Relaxed structures: RuIrCo

Biaxial strain was applied to RuIrCo in the (0001) plane. Positive strain is tensile. The atoms and the rest of the lattice relaxed, so that the only stress is the imposed one.

RuIrCo (P3m1), -0.75% biaxial strain in the (0001) plane, spin-polarized, relaxed in PBEsol (VASP):
{"group": "P3m1", "cell": {"a": 2.623, "c": 6.345}, "sites": [["Co", "1a", 0, 0, 0.3371], ["Ir", "1c", "2/3", "1/3", 0.006], ["Ru", "1b", "1/3", "2/3", 0.657]]}

RuIrCo (P3m1), -1.5% biaxial strain in the (0001) plane, spin-polarized, relaxed in PBEsol (VASP):
{"group": "P3m1", "cell": {"a": 2.604, "c": 6.368}, "sites": [["Co", "1a", 0, 0, 0.337], ["Ir", "1c", "2/3", "1/3", 0.0061], ["Ru", "1b", "1/3", "2/3", 0.6569]]}

RuIrCo (P3m1), -2.25% biaxial strain in the (0001) plane, spin-polarized, relaxed in PBEsol (VASP):
{"group": "P3m1", "cell": {"a": 2.584, "c": 6.39}, "sites": [["Co", "1a", 0, 0, 0.337], ["Ir", "1c", "2/3", "1/3", 0.0061], ["Ru", "1b", "1/3", "2/3", 0.6569]]}

RuIrCo (P3m1), -2.25% biaxial strain in the (0001) plane, other dimensions held, spin-polarized, relaxed in PBEsol (VASP):
{"group": "P3m1", "cell": {"a": 2.584, "c": 6.323}, "sites": [["Co", "1a", 0, 0, 0.3371], ["Ir", "1c", "2/3", "1/3", 0.0066], ["Ru", "1b", "1/3", "2/3", 0.6564]]}
